Relaxed structures: Bi3SbPO4Cl

Biaxial strain was applied to Bi3SbPO4Cl in the (001) plane. Positive strain is tensile. Indices refer to the conventional cell of the ordered crystal (Cm). The atoms and the rest of the lattice relaxed, so that the only stress is the imposed one.

Bi3SbPO4Cl (Cm), -1.2% biaxial strain in the (001) plane, relaxed in PBE (Quantum ESPRESSO):
{"group": "Cm", "cell": {"a": 12.524, "b": 3.808, "c": 8.105, "beta": 102.49}, "sites": [["Bi", "2a", 0.144, 0.5, 0.3853], ["Bi", "2a", 0.3472, 0, 0.1644], ["Bi", "2a", 0.386, 0, 0.6324], ["Cl", "2a", 0.4848, 0.5, 0.993], ["O", "2a", 0.2399, 0.5, 0.1084], ["O", "2a", 0.2457, 0, 0.8839], ["O", "2a", 0.2475, 0.5, 0.64], ["O", "2a", 0.2559, 0, 0.3861], ["P", "2a", 0.4812, 0.5, 0.4595], ["Sb", "2a", 0.1675, 0.5, 0.8471]]}

Bi3SbPO4Cl (Cm), +1.2% biaxial strain in the (001) plane, relaxed in PBE (Quantum ESPRESSO):
{"group": "Cm", "cell": {"a": 12.828, "b": 3.9, "c": 7.969, "beta": 102.11}, "sites": [["Bi", "2a", 0.1502, 0.5, 0.3872], ["Bi", "2a", 0.3461, 0, 0.1601], ["Bi", "2a", 0.3895, 0, 0.6297], ["Cl", "2a", 0.4793, 0.5, 0.9867], ["O", "2a", 0.2397, 0, 0.8877], ["O", "2a", 0.2435, 0.5, 0.1121], ["O", "2a", 0.2483, 0.5, 0.6438], ["O", "2a", 0.2549, 0, 0.3854], ["P", "2a", 0.4803, 0.5, 0.4578], ["Sb", "2a", 0.1683, 0.5, 0.8495]]}

Bi3SbPO4Cl (Cm), +2.4% biaxial strain in the (001) plane, relaxed in PBE (Quantum ESPRESSO):
{"group": "Cm", "cell": {"a": 12.98, "b": 3.947, "c": 7.903, "beta": 101.96}, "sites": [["Bi", "2a", 0.1537, 0.5, 0.3874], ["Bi", "2a", 0.3454, 0, 0.1579], ["Bi", "2a", 0.3916, 0, 0.6286], ["Cl", "2a", 0.4766, 0.5, 0.9839], ["O", "2a", 0.2363, 0, 0.89], ["O", "2a", 0.2452, 0.5, 0.1138], ["O", "2a", 0.2485, 0.5, 0.6458], ["O", "2a", 0.2546, 0, 0.385], ["P", "2a", 0.4796, 0.5, 0.457], ["Sb", "2a", 0.1685, 0.5, 0.8506]]}

Bi3SbPO4Cl (Cm), +2.4% biaxial strain in the (001) plane, other dimensions held, relaxed in PBE (Quantum ESPRESSO):
{"group": "Cm", "cell": {"a": 12.981, "b": 3.947, "c": 8.044, "beta": 102.59}, "sites": [["Bi", "2a", 0.1538, 0.5, 0.3913], ["Bi", "2a", 0.3439, 0, 0.1565], ["Bi", "2a", 0.393, 0, 0.6255], ["Cl", "2a", 0.4756, 0.5, 0.9872], ["O", "2a", 0.237, 0, 0.8901], ["O", "2a", 0.2445, 0.5, 0.1106], ["O", "2a", 0.248, 0.5, 0.6466], ["O", "2a", 0.255, 0, 0.3851], ["P", "2a", 0.48, 0.5, 0.4574], ["Sb", "2a", 0.1692, 0.5, 0.8497]]}
